Relaxed structures: WMoN2

One point defect at a time was put into WMoN2: N interstitial; O interstitial. The perfect cell has 32 atoms. Its lattice was held, and the atoms relaxed.

A neutral N interstitial in WMoN2 (P63/mmc), 32-atom cell, relaxed in PBE (VASP):
33
Lattice="5.7327 0 0 -2.8664 4.9647 0 0 0 11.4897" pbc="T T T"
Mo 2.828 0.037 0.021
Mo 1.415 2.522 0.016
Mo 4.295 2.476 0.001
Mo 2.842 4.947 -0.001
N 0.002 1.601 1.434
N 2.859 1.645 1.505
N 1.42 4.13 1.477
N -1.427 4.155 1.46
W 1.369 2.44 2.838
W -1.367 2.507 2.777
W 0.07 4.941 2.879
W 2.872 4.926 2.864
N -0.024 1.676 4.195
N -1.472 4.058 4.229
N 1.456 4.056 4.209
N 3.501 1.483 4.268
N 2.187 1.516 4.47
Mo -1.316 2.419 5.776
Mo 1.32 2.648 5.847
Mo -0.269 4.859 5.78
Mo 2.785 4.92 5.752
N 4.252 0.821 7.266
N 1.355 0.853 7.272
N 2.824 3.319 7.274
N -0.061 3.379 7.373
W 5.683 0.015 8.639
W 4.252 2.5 8.636
W 2.821 0.042 8.666
W 1.386 2.501 8.657
N 1.387 0.847 10.004
N 4.272 0.844 9.994
N -0.039 3.328 10.022
N 2.835 3.313 9.993

A neutral O interstitial in WMoN2 (P63/mmc), 32-atom cell, relaxed in PBE (VASP):
{"group": "P3m1", "cell": {"a": 5.733, "c": 11.49}, "sites": [["Mo", "1c", "2/3", "1/3", 0.4865], ["Mo", "1c", "2/3", "1/3", 0.9938], ["Mo", "3d", 0.1682, 0.3364, 0.0017], ["Mo", "3d", 0.1775, 0.3549, 0.517], ["N", "1a", 0, 0, 0.6467], ["N", "1a", 0, 0, 0.8763], ["N", "1b", "1/3", "2/3", 0.1326], ["N", "1b", "1/3", "2/3", 0.3689], ["N", "3d", 0.0033, 0.5017, 0.6347], ["N", "3d", 0.324, 0.162, 0.1236], ["N", "3d", 0.3735, 0.1868, 0.347], ["N", "3d", 0.5013, 0.0026, 0.8712], ["O", "1a", 0, 0, 0.4451], ["W", "1c", "2/3", "1/3", 0.2283], ["W", "1c", "2/3", "1/3", 0.7487], ["W", "3d", 0.1672, 0.3345, 0.2488], ["W", "3d", 0.1672, 0.3345, 0.7585]]}
